Relaxed structures: KGdS2

The amount of N in KGdS2 was varied, by putting it in place of one S atom in cells of 52, 28 and 16 atoms. In each cell the atoms and the lattice relaxed.

KGdS2 (R-3m), spin-polarized, relaxed in HSE06 (our DFT code):
{"group": "R-3m", "cell": {"a": 4.092, "c": 22.026}, "sites": [["Gd", "3b", 0, 0, 0.5], ["K", "3a", 0, 0, 0], ["S", "6c", 0, 0, 0.2345]]}

N substituting for S in KGdS2 (R-3m), 3.85% N, spin-polarized, relaxed in PBEsol (our DFT code) (doubtful: the differences between the cells may be largely numerical noise or rounding):
{"group": "R3", "cell": {"a": 14.487, "c": 21.753}, "sites": [["Gd", "3a", 0, 0, 0.347], ["Gd", "9b", 0.025, 0.5923, 0.0135], ["Gd", "9b", 0.0528, 0.1817, 0.6803], ["Gd", "9b", 0.1021, 0.3591, 0.0132], ["Gd", "9b", 0.163, 0.1165, 0.0152], ["K", "3a", 0, 0, 0.8462], ["K", "9b", 0.0261, 0.5911, 0.5132], ["K", "9b", 0.0506, 0.1783, 0.1795], ["K", "9b", 0.1018, 0.3579, 0.5133], ["K", "9b", 0.1798, 0.1292, 0.5137], ["N", "3a", 0, 0, 0.0513], ["S", "3a", 0, 0, 0.6125], ["S", "9b", 0.0222, 0.5869, 0.2795], ["S", "9b", 0.0283, 0.589, 0.7487], ["S", "9b", 0.0523, 0.1837, 0.9426], ["S", "9b", 0.0524, 0.1796, 0.4148], ["S", "9b", 0.1042, 0.3589, 0.2786], ["S", "9b", 0.1042, 0.3621, 0.7486], ["S", "9b", 0.179, 0.1279, 0.2779], ["S", "9b", 0.1798, 0.1282, 0.7482]]}

N substituting for S in KGdS2 (R-3m), 3.85% N, spin-polarized, relaxed in r2SCAN (our DFT code):
{"group": "R3", "cell": {"a": 14.666, "c": 21.982}, "sites": [["Gd", "3a", 0, 0, 0.3471], ["Gd", "9b", 0.025, 0.5922, 0.0136], ["Gd", "9b", 0.0528, 0.1816, 0.6804], ["Gd", "9b", 0.1021, 0.3592, 0.0132], ["Gd", "9b", 0.1632, 0.1166, 0.015], ["K", "3a", 0, 0, 0.8461], ["K", "9b", 0.0259, 0.591, 0.5132], ["K", "9b", 0.0506, 0.1782, 0.1796], ["K", "9b", 0.1017, 0.3578, 0.5133], ["K", "9b", 0.1798, 0.129, 0.5137], ["N", "3a", 0, 0, 0.0518], ["S", "3a", 0, 0, 0.6125], ["S", "9b", 0.0226, 0.5872, 0.2793], ["S", "9b", 0.0286, 0.5891, 0.7486], ["S", "9b", 0.0522, 0.1835, 0.9425], ["S", "9b", 0.0523, 0.1796, 0.4149], ["S", "9b", 0.1042, 0.359, 0.2786], ["S", "9b", 0.1045, 0.3624, 0.7486], ["S", "9b", 0.179, 0.1279, 0.2779], ["S", "9b", 0.1798, 0.1283, 0.7483]]}

N substituting for S in KGdS2 (R-3m), 7.14% N, spin-polarized, relaxed in PBEsol (our DFT code) (doubtful: the differences between the cells may be largely numerical noise or rounding):
{"group": "R3", "cell": {"a": 10.58, "c": 21.767}, "sites": [["Gd", "3a", 0, 0, 0.9307], ["Gd", "9b", 0.0429, 0.8259, 0.5978], ["Gd", "9b", 0.1454, 0.4267, 0.93], ["K", "3a", 0, 0, 0.429], ["K", "9b", 0.0474, 0.8092, 0.0962], ["K", "9b", 0.1455, 0.4338, 0.429], ["N", "3a", 0, 0, 0.6338], ["S", "3a", 0, 0, 0.1951], ["S", "9b", 0.0422, 0.806, 0.862], ["S", "9b", 0.0532, 0.8104, 0.3316], ["S", "9b", 0.1357, 0.4217, 0.192], ["S", "9b", 0.1416, 0.425, 0.6652]]}

N substituting for S in KGdS2 (R-3m), 7.14% N, spin-polarized, relaxed in r2SCAN (our DFT code):
{"group": "R3", "cell": {"a": 10.713, "c": 21.991}, "sites": [["Gd", "3a", 0, 0, 0.9308], ["Gd", "9b", 0.043, 0.8255, 0.5976], ["Gd", "9b", 0.1454, 0.4267, 0.93], ["K", "3a", 0, 0, 0.4288], ["K", "9b", 0.0474, 0.8093, 0.0962], ["K", "9b", 0.1458, 0.4338, 0.429], ["N", "3a", 0, 0, 0.6343], ["S", "3a", 0, 0, 0.1952], ["S", "9b", 0.0427, 0.8066, 0.8619], ["S", "9b", 0.0531, 0.8101, 0.3316], ["S", "9b", 0.1361, 0.4222, 0.192], ["S", "9b", 0.1414, 0.4245, 0.6653]]}

N substituting for S in KGdS2 (R-3m), 12.5% N, spin-polarized, relaxed in PBEsol (our DFT code):
{"group": "R3m", "cell": {"a": 7.946, "c": 21.755}, "sites": [["Gd", "3a", 0, 0, 0.9985], ["Gd", "9b", 0.0242, 0.5121, 0.996], ["K", "3a", 0, 0, 0.4992], ["K", "9b", 0.0027, 0.5013, 0.4985], ["N", "3a", 0, 0, 0.2931], ["S", "3a", 0, 0, 0.7295], ["S", "9b", 0.0053, 0.5027, 0.7363], ["S", "9b", 0.1675, 0.335, 0.5957]]}

N substituting for S in KGdS2 (R-3m), 12.5% N, spin-polarized, relaxed in PBEsol+U (VASP):
{"group": "R3m", "cell": {"a": 7.974, "c": 21.791}, "sites": [["Gd", "3a", 0, 0, 0.9985], ["Gd", "9b", 0.023, 0.5115, 0.996], ["K", "3a", 0, 0, 0.4991], ["K", "9b", 0.0016, 0.5008, 0.4988], ["N", "3a", 0, 0, 0.2914], ["S", "3a", 0, 0, 0.7308], ["S", "9b", 0.0052, 0.5026, 0.7365], ["S", "9b", 0.1674, 0.3347, 0.5955]]}

N substituting for S in KGdS2 (R-3m), 12.5% N, spin-polarized, relaxed in r2SCAN (our DFT code) (doubtful):
{"group": "R3m", "cell": {"a": 8.083, "c": 21.968}, "sites": [["Gd", "3a", 0, 0, 0.4986], ["Gd", "9b", 0.0133, 0.5066, 0.4974], ["K", "3a", 0, 0, 0.9989], ["K", "9b", 0.0067, 0.5034, 0.9973], ["N", "3a", 0, 0, 0.7927], ["S", "3a", 0, 0, 0.2322], ["S", "9b", 0.0032, 0.5016, 0.2356], ["S", "9b", 0.1675, 0.335, 0.0955]]}
